Relaxed structures: Pb3ZnSSe3

Hydrostatic pressure was applied to Pb3ZnSSe3. The atoms and the lattice relaxed at each pressure.

Pb3ZnSSe3 (Amm2), relaxed in HSE06 (VASP):
{"group": "Amm2", "cell": {"a": 4.23, "b": 11.455, "c": 9.277}, "sites": [["Pb", "2a", 0, 0, 0.2489], ["Pb", "4e", 0.5, 0.2347, 0.5175], ["S", "2b", 0.5, 0, 0.4373], ["Se", "2b", 0.5, 0, 0.9765], ["Se", "4d", 0, 0.2126, 0.7369], ["Zn", "2a", 0, 0, 0.8287]]}

Pb3ZnSSe3 (Amm2), at 0.5 GPa, relaxed in HSE06 (VASP):
{"group": "Amm2", "cell": {"a": 4.221, "b": 11.455, "c": 9.146}, "sites": [["Pb", "2a", 0, 0, 0.2507], ["Pb", "4e", 0.5, 0.2361, 0.5141], ["S", "2b", 0.5, 0, 0.4423], ["Se", "2b", 0.5, 0, 0.9764], ["Se", "4d", 0, 0.2138, 0.7379], ["Zn", "2a", 0, 0, 0.8266]]}

Pb3ZnSSe3 (Amm2), at 0.5 GPa, relaxed in PBEsol (VASP):
{"group": "Amm2", "cell": {"a": 4.193, "b": 11.398, "c": 8.844}, "sites": [["Pb", "2a", 0, 0, 0.2532], ["Pb", "4e", 0.5, 0.2388, 0.5068], ["S", "2b", 0.5, 0, 0.4537], ["Se", "2b", 0.5, 0, 0.9756], ["Se", "4d", 0, 0.2158, 0.7413], ["Zn", "2a", 0, 0, 0.8215]]}

Pb3ZnSSe3 (Amm2), at 0.5 GPa, relaxed in r2SCAN (VASP):
{"group": "Amm2", "cell": {"a": 4.218, "b": 11.464, "c": 9.136}, "sites": [["Pb", "2a", 0, 0, 0.2506], ["Pb", "4e", 0.5, 0.2363, 0.5143], ["S", "2b", 0.5, 0, 0.4442], ["Se", "2b", 0.5, 0, 0.9744], ["Se", "4d", 0, 0.2128, 0.7383], ["Zn", "2a", 0, 0, 0.8255]]}

Pb3ZnSSe3 (Amm2), at 1 GPa, relaxed in HSE06 (VASP):
{"group": "Amm2", "cell": {"a": 4.212, "b": 11.449, "c": 9.036}, "sites": [["Pb", "2a", 0, 0, 0.2524], ["Pb", "4e", 0.5, 0.2372, 0.5112], ["S", "2b", 0.5, 0, 0.4469], ["Se", "2b", 0.5, 0, 0.9762], ["Se", "4d", 0, 0.2148, 0.7388], ["Zn", "2a", 0, 0, 0.8245]]}

Pb3ZnSSe3 (Amm2), at 1 GPa, relaxed in PBEsol (VASP):
{"group": "Amm2", "cell": {"a": 4.182, "b": 11.384, "c": 8.772}, "sites": [["Pb", "2a", 0, 0, 0.2547], ["Pb", "4e", 0.5, 0.2395, 0.505], ["S", "2b", 0.5, 0, 0.4577], ["Se", "2b", 0.5, 0, 0.9756], ["Se", "4d", 0, 0.2164, 0.7412], ["Zn", "2a", 0, 0, 0.8197]]}

Pb3ZnSSe3 (Amm2), at 1 GPa, relaxed in r2SCAN (VASP):
{"group": "Amm2", "cell": {"a": 4.209, "b": 11.455, "c": 9.043}, "sites": [["Pb", "2a", 0, 0, 0.2518], ["Pb", "4e", 0.5, 0.2372, 0.5118], ["S", "2b", 0.5, 0, 0.4478], ["Se", "2b", 0.5, 0, 0.9746], ["Se", "4d", 0, 0.2135, 0.7388], ["Zn", "2a", 0, 0, 0.8246]]}

Pb3ZnSSe3 (Amm2), at 1.5 GPa, relaxed in HSE06 (VASP):
{"group": "Amm2", "cell": {"a": 4.203, "b": 11.44, "c": 8.946}, "sites": [["Pb", "2a", 0, 0, 0.254], ["Pb", "4e", 0.5, 0.2382, 0.5089], ["S", "2b", 0.5, 0, 0.4509], ["Se", "2b", 0.5, 0, 0.976], ["Se", "4d", 0, 0.2157, 0.7394], ["Zn", "2a", 0, 0, 0.8225]]}

Pb3ZnSSe3 (Amm2), at 1.5 GPa, relaxed in PBEsol (VASP):
{"group": "Amm2", "cell": {"a": 4.171, "b": 11.37, "c": 8.705}, "sites": [["Pb", "2a", 0, 0, 0.256], ["Pb", "4e", 0.5, 0.2401, 0.5034], ["S", "2b", 0.5, 0, 0.4614], ["Se", "2b", 0.5, 0, 0.9755], ["Se", "4d", 0, 0.217, 0.7411], ["Zn", "2a", 0, 0, 0.8179]]}

Pb3ZnSSe3 (Amm2), at 1.5 GPa, relaxed in r2SCAN (VASP):
{"group": "Amm2", "cell": {"a": 4.201, "b": 11.447, "c": 8.949}, "sites": [["Pb", "2a", 0, 0, 0.2535], ["Pb", "4e", 0.5, 0.2382, 0.5094], ["S", "2b", 0.5, 0, 0.4521], ["Se", "2b", 0.5, 0, 0.9744], ["Se", "4d", 0, 0.2144, 0.7394], ["Zn", "2a", 0, 0, 0.8225]]}

Pb3ZnSSe3 (Amm2), at 2 GPa, relaxed in HSE06 (VASP):
{"group": "Amm2", "cell": {"a": 4.193, "b": 11.427, "c": 8.866}, "sites": [["Pb", "2a", 0, 0, 0.2554], ["Pb", "4e", 0.5, 0.2389, 0.5068], ["S", "2b", 0.5, 0, 0.4548], ["Se", "2b", 0.5, 0, 0.976], ["Se", "4d", 0, 0.2164, 0.7398], ["Zn", "2a", 0, 0, 0.8207]]}

Pb3ZnSSe3 (Amm2), at 2 GPa, relaxed in PBEsol (VASP):
{"group": "Amm2", "cell": {"a": 4.161, "b": 11.354, "c": 8.643}, "sites": [["Pb", "2a", 0, 0, 0.2576], ["Pb", "4e", 0.5, 0.2406, 0.5019], ["S", "2b", 0.5, 0, 0.4653], ["Se", "2b", 0.5, 0, 0.9756], ["Se", "4d", 0, 0.2175, 0.7409], ["Zn", "2a", 0, 0, 0.816]]}

Pb3ZnSSe3 (Amm2), at 2 GPa, relaxed in r2SCAN (VASP):
{"group": "Amm2", "cell": {"a": 4.192, "b": 11.438, "c": 8.863}, "sites": [["Pb", "2a", 0, 0, 0.2552], ["Pb", "4e", 0.5, 0.2391, 0.5075], ["S", "2b", 0.5, 0, 0.4565], ["Se", "2b", 0.5, 0, 0.9739], ["Se", "4d", 0, 0.2154, 0.7399], ["Zn", "2a", 0, 0, 0.8196]]}
